Relaxed structures: LaRuGe3

In LaRuGe3, every Ru atom was replaced by Cu or Os. Each began in the structure of LaRuGe3, and the atoms and the lattice relaxed within its symmetry.

LaRuGe3 (I4mm), relaxed in BEEF-vdW (VASP):
{"group": "I4mm", "cell": {"a": 4.472, "c": 10.231}, "sites": [["Ge", "2a", 0, 0, 0.4257], ["Ge", "4b", 0, 0.5, 0.2612], ["La", "2a", 0, 0, 0.0009], ["Ru", "2a", 0, 0, 0.6599]]}

LaRuGe3 (I4mm), relaxed in LDA (Quantum ESPRESSO):
{"group": "I4mm", "cell": {"a": 4.365, "c": 9.993}, "sites": [["Ge", "2a", 0, 0, 0.4253], ["Ge", "4b", 0, 0.5, 0.2613], ["La", "2a", 0, 0, 0.0009], ["Ru", "2a", 0, 0, 0.66]]}

LaRuGe3 (I4mm), relaxed in r2SCAN+rVV10 (VASP):
{"group": "I4mm", "cell": {"a": 4.426, "c": 10.13}, "sites": [["Ge", "2a", 0, 0, 0.427], ["Ge", "4b", 0, 0.5, 0.2606], ["La", "2a", 0, 0, 0.0002], ["Ru", "2a", 0, 0, 0.6605]]}

LaCuGe3 (I4mm), relaxed in PBEsol (our DFT code):
{"group": "I4mm", "cell": {"a": 4.533, "c": 9.322}, "sites": [["Cu", "2a", 0, 0, 0.6597], ["Ge", "2a", 0, 0, 0.4056], ["Ge", "4b", 0, 0.5, 0.2647], ["La", "2a", 0, 0, 0.0142]]}

LaCuGe3 (I4mm), relaxed in BEEF-vdW (VASP):
{"group": "I4mm", "cell": {"a": 4.631, "c": 9.518}, "sites": [["Cu", "2a", 0, 0, 0.6586], ["Ge", "2a", 0, 0, 0.4043], ["Ge", "4b", 0, 0.5, 0.2655], ["La", "2a", 0, 0, 0.015]]}

LaCuGe3 (I4mm), relaxed in LDA (Quantum ESPRESSO):
{"group": "I4mm", "cell": {"a": 4.495, "c": 9.225}, "sites": [["Cu", "2a", 0, 0, 0.6601], ["Ge", "2a", 0, 0, 0.4059], ["Ge", "4b", 0, 0.5, 0.2644], ["La", "2a", 0, 0, 0.0142]]}

LaCuGe3 (I4mm), relaxed in r2SCAN+rVV10 (VASP):
{"group": "I4mm", "cell": {"a": 4.569, "c": 9.378}, "sites": [["Cu", "2a", 0, 0, 0.6593], ["Ge", "2a", 0, 0, 0.4046], ["Ge", "4b", 0, 0.5, 0.2651], ["La", "2a", 0, 0, 0.0147]]}

LaCuGe3 (I4mm), relaxed in HSE06 (our DFT code):
{"group": "I4mm", "cell": {"a": 4.572, "c": 9.467}, "sites": [["Cu", "2a", 0, 0, 0.6569], ["Ge", "2a", 0, 0, 0.4025], ["Ge", "4b", 0, 0.5, 0.2662], ["La", "2a", 0, 0, 0.017]]}

LaOsGe3 (I4mm), relaxed in BEEF-vdW (VASP):
{"group": "I4mm", "cell": {"a": 4.485, "c": 10.259}, "sites": [["Ge", "2a", 0, 0, 0.4261], ["Ge", "4b", 0, 0.5, 0.2614], ["La", "2a", 0, 0, 0.0007], ["Os", "2a", 0, 0, 0.6593]]}
